CuPbMg2O4 (Pmm2)

This crystal was modelled from CdSnZn2O4 (Pmm2; itself made from SnO by substitution) by replacing Zn by Mg, then replacing Sn by Pb, then replacing Cd by Cu.

Method
We optimised the atoms and lattice with plane-wave r2SCAN+rVV10 in VASP, keeping the symmetry. We then ran the hybrid HSE06 (VASP) on the result. For comparison we relaxed it with rev-vdW-DF2 (VASP).

Computing times, on virtual CPUs of a shared Intel Xeon server
Method | k-points | One run
r2SCAN+rVV10 (VASP) | 7×7×10 | not given
rev-vdW-DF2 (VASP) | 7×7×10 | not given
HSE06 (VASP) | 4×4×6 | not given
PBEsol+DMFT (w2dynamics) | 10×6×6 | 14 min on 8 CPUs
One run is the wall time to compute the 8-atom cell from scratch, at fixed geometry with those k-points, plus any analysis of its bands, orbitals and charges, which differs between methods. DMFT's k-points and times are for primitive cells, which can have fewer atoms, and one run covers its bands and all the iterations of its loop.

Spin-orbit coupling is left out of the properties listed below, though the crystal holds Pb. The density of states is a broadened average over interpolated bands, and can be 20% or more from the value at the Fermi level itself. The spins were started parallel, and another order may lie lower.

Structure
The crystal is orthorhombic (Pmm2). Its primitive cell in POSCAR format:
CuPbMg2O4
1.0
5.5414 0 0
0 5.5737 0
0 0 3.8662
O Mg Cu Pb
4 2 1 1
Direct
0.752 0.254 0.9635
0.752 0.746 0.9635
0.248 0.746 0.9635
0.248 0.254 0.9635
0 0.5 0.0232
0 0 0.8906
0.5 0.5 0.9308
0.5 0 0.3015

Properties
Property | Method and value
Band gap (eV) | r2SCAN+rVV10 gives 0.31, HSE06 gives 1.99, rev-vdW-DF2 gives 0.00
Formation energy (eV/atom) | r2SCAN+rVV10 gives −1.721, rev-vdW-DF2 gives −1.645
Spin moment per atom (μB) | r2SCAN+rVV10 gives 0.12, HSE06 gives 0.12, rev-vdW-DF2 gives 0.07
Volume per atom (Å³) | r2SCAN+rVV10 gives 14.93, rev-vdW-DF2 gives 15.23
Density of states at E_F (states/eV per atom) | rev-vdW-DF2 gives 0.21

In r2SCAN+rVV10 the valence edge is mainly O p and Cu d; the conduction edge is mainly Cu d. Dynamical mean-field theory (PBEsol+DMFT in w2dynamics; U = 9.4 eV and J = 0.98 eV on Cu d; a static U of 8 eV on O p) describes the paramagnet at 600 K. Such results depend on U and J, and a gap is typically 0.6 eV off. The paramagnet is an insulator, whose states are 32% Cu d just below the gap and 65% just above. It has a gap of about 2.6 eV and unscreened d moments of up to 0.8 μB.